Orthorhombic SnMgSTe from first principles

This crystal was derived from SnZnSTe (Pmn21; itself made from InS by substitution) by replacing Zn by Mg.

Structure relaxed by rev-vdW-DF2 in the program VASP. Also run on that structure: the hybrid PBE0@PBE (GPAW).

Computing times, on virtual CPUs of a shared server
Method | k-points | One run
rev-vdW-DF2 (VASP) | 10×4×8 | not given
PBE0@PBE (GPAW) | 6×2×5 | 5.5 min on 4 CPUs
One run is the wall time to compute the 8-atom cell from scratch, at fixed geometry with those k-points, plus any analysis of its bands, orbitals and charges, which differs between methods.

An atom moved by 1.2 Å as the cell relaxed, so its bonds may not be those that it was built with. A machine-learned potential finds that this structure, once disturbed, distorts and gains at least 30 meV per atom. The PBE0@PBE k-mesh misses a band edge, which was reached by a step of 0.19 eV along the rev-vdW-DF2 bands. Spin-orbit coupling is left out of the properties listed below, though the crystal holds Te. The formation energy's elemental references include the S8 molecule.

The crystal is orthorhombic (Pmn21). Its primitive cell in extended XYZ format, in Å:
8
Lattice="4.2318 0 0 0 10.0873 0 0 0 5.0367" pbc="T T T"
S 0 4.302 3.156
S 2.116 5.786 0.637
Mg 0 4.469 0.63
Mg 2.116 5.618 3.148
Sn 0 8.492 0.447
Sn 2.116 1.595 2.966
Te 0 1.421 0.804
Te 2.116 8.666 3.322

Mg has 4 S at 2.49 to 2.53 and 1 Te at 3.05 Å; Sn has 3 Te at 3.03 to 3.04 Å.

Band gap (eV): rev-vdW-DF2 gives 0.69, PBE0@PBE gives 1.59
Formation energy (eV/atom): rev-vdW-DF2 gives −0.819
Volume per atom (Å³): rev-vdW-DF2 gives 26.88

In rev-vdW-DF2 the gap is indirect; the valence edge is mainly Te p and Sn s; the conduction edge is mainly Sn p.